Relaxed structures: Na16Ba6N

One point defect at a time was put into Na16Ba6N: Ba-on-Na antisite (8-fold site); Ba interstitial. The perfect cell has 46 atoms. Its lattice was held, and the atoms relaxed.

A neutral Ba-on-Na antisite (8-fold site) in Na16Ba6N (Im-3m), 46-atom cell, relaxed in r2SCAN:
{"group": "Amm2", "cell": {"a": 12.429, "b": 17.577, "c": 17.577}, "sites": [["Ba", "2a", 0, 0, 0.6498], ["Ba", "4c", 0.2254, 0, 0.9998], ["Ba", "4c", 0.2765, 0, 0.4963], ["Ba", "4d", 0, 0.1127, 0.1138], ["Ba", "4d", 0, 0.1145, 0.8861], ["Ba", "4e", 0.5, 0.1132, 0.3838], ["Ba", "4e", 0.5, 0.1138, 0.6127], ["N", "2a", 0, 0, 0.004], ["N", "2b", 0.5, 0, 0.4974], ["Na", "2a", 0, 0, 0.3568], ["Na", "2b", 0.5, 0, 0.1502], ["Na", "2b", 0.5, 0, 0.8546], ["Na", "4c", 0.2491, 0, 0.2491], ["Na", "4c", 0.263, 0, 0.7531], ["Na", "4d", 0, 0.165, 0.4981], ["Na", "4e", 0.5, 0.1539, 0.9997], ["Na", "8f", 0.155, 0.1714, 0.3269], ["Na", "8f", 0.1615, 0.1826, 0.6745], ["Na", "8f", 0.2524, 0.2498, 0.4998], ["Na", "8f", 0.3485, 0.1751, 0.8264], ["Na", "8f", 0.3501, 0.1701, 0.1729]]}

A neutral Ba-on-Na antisite (8-fold site) in Na16Ba6N (Im-3m), 46-atom cell, relaxed in PBEsol:
{"group": "Amm2", "cell": {"a": 12.197, "b": 17.25, "c": 17.25}, "sites": [["Ba", "2a", 0, 0, 0.6516], ["Ba", "4c", 0.2253, 0, 0.9994], ["Ba", "4c", 0.2747, 0, 0.4975], ["Ba", "4d", 0, 0.1128, 0.1133], ["Ba", "4d", 0, 0.1149, 0.8848], ["Ba", "4e", 0.5, 0.1127, 0.3842], ["Ba", "4e", 0.5, 0.1137, 0.6125], ["N", "2a", 0, 0, 0.0036], ["N", "2b", 0.5, 0, 0.4989], ["Na", "2a", 0, 0, 0.3567], ["Na", "2b", 0.5, 0, 0.1501], ["Na", "2b", 0.5, 0, 0.8551], ["Na", "4c", 0.2489, 0, 0.2492], ["Na", "4c", 0.2635, 0, 0.7528], ["Na", "4d", 0, 0.1639, 0.4988], ["Na", "4e", 0.5, 0.1539, 0.9996], ["Na", "8f", 0.1551, 0.1713, 0.3269], ["Na", "8f", 0.1609, 0.1819, 0.6745], ["Na", "8f", 0.2525, 0.2497, 0.4995], ["Na", "8f", 0.3489, 0.1755, 0.8262], ["Na", "8f", 0.3499, 0.1703, 0.1729]]}
